Relaxed structures: Li2TaNbO6

One point defect at a time was put into Li2TaNbO6: Nb-on-Li antisite (site 2 of 2); Nb vacancy; Li-on-Ta antisite. The perfect cell has 40 atoms. Its lattice was held, and the atoms relaxed.

A neutral Nb-on-Li antisite (site 2 of 2) in Li2TaNbO6 (R3), 40-atom cell, relaxed in r2SCAN (VASP):
40
Lattice="0 -5.9285 -4.6175 -5.1343 2.9643 -4.6175 5.1343 2.9643 -4.6175" pbc="T T T"
Nb -2.397 -1.512 -11.441
Nb 2.453 -1.369 -11.415
Nb -0.025 -0.212 -11.104
O -0.865 1.568 -10.207
O 1.833 -0.025 -9.967
O -0.932 -1.604 -9.945
Ta -2.556 1.509 -9.2
Li 0.022 2.901 -8.596
Li -2.531 -1.48 -8.524
Li 2.523 -1.421 -8.522
O 3.534 -3.015 -7.975
O 0.783 4.566 -7.977
O 3.526 0.173 -7.864
O -1.828 2.912 -7.85
O -1.642 -3.105 -7.822
O -4.438 -1.585 -7.809
O -1.644 0.221 -7.805
O 0.986 1.326 -7.793
O 0.649 -1.55 -7.747
Nb -0.001 -0.002 -6.896
Li 0.054 -2.945 -6.153
Li 2.521 1.551 -6.222
Li -2.532 1.484 -6.142
O -0.978 -4.532 -5.593
O 4.433 1.414 -5.641
O -3.479 3.136 -5.551
O 1.982 -3.01 -5.498
O -0.903 -1.282 -5.489
O -3.584 -0.137 -5.531
O 1.621 -0.133 -5.518
O -0.661 1.399 -5.463
O 1.623 3.164 -5.484
Ta -2.528 -1.362 -4.514
Ta 0.064 2.811 -4.421
Li -0.034 0.014 -3.844
O 1.017 -1.63 -3.263
O -1.984 -0.07 -3.176
O 0.932 1.675 -3.167
Nb 0.015 -2.914 -2.326
Ta -0.05 0.014 -0.125

A neutral Nb vacancy in Li2TaNbO6 (R3), 40-atom cell, spin-polarized, relaxed in r2SCAN (VASP):
{"group": "R3", "cell": {"a": 10.269, "c": 13.853}, "sites": [["Li", "3a", 0, 0, 0.2254], ["Li", "3a", 0, 0, 0.6693], ["Li", "9b", 0.0101, 0.5084, 0.217], ["Li", "9b", 0.0122, 0.5139, 0.7202], ["Nb", "9b", 0.1645, 0.3334, 0.836], ["O", "9b", 0.0036, 0.3179, 0.2634], ["O", "9b", 0.0102, 0.2137, 0.4412], ["O", "9b", 0.0222, 0.6734, 0.4407], ["O", "9b", 0.0283, 0.8527, 0.9373], ["O", "9b", 0.1463, 0.476, 0.4336], ["O", "9b", 0.1592, 0.6799, 0.9421], ["O", "9b", 0.1603, 0.0217, 0.1021], ["O", "9b", 0.1676, 0.1596, 0.6071], ["Ta", "3a", 0, 0, 0.0022], ["Ta", "9b", 0.1582, 0.8205, 0.3346]]}

A neutral Li-on-Ta antisite in Li2TaNbO6 (R3), 40-atom cell, spin-polarized, relaxed in r2SCAN (VASP):
{"group": "R3", "cell": {"a": 10.269, "c": 13.853}, "sites": [["Li", "3a", 0, 0, 0.0173], ["Li", "3a", 0, 0, 0.2068], ["Li", "3a", 0, 0, 0.7244], ["Li", "9b", 0.0002, 0.4942, 0.7177], ["Li", "9b", 0.0037, 0.494, 0.2201], ["Nb", "3a", 0, 0, 0.5022], ["Nb", "9b", 0.1657, 0.343, 0.8316], ["O", "9b", 0.004, 0.6847, 0.7626], ["O", "9b", 0.0119, 0.84, 0.9294], ["O", "9b", 0.0234, 0.3528, 0.9389], ["O", "9b", 0.0279, 0.1739, 0.4363], ["O", "9b", 0.1467, 0.676, 0.9357], ["O", "9b", 0.1543, 0.4771, 0.4395], ["O", "9b", 0.1597, 0.1438, 0.6021], ["O", "9b", 0.1609, 0.0061, 0.1071], ["Ta", "9b", 0.1642, 0.8286, 0.3372]]}
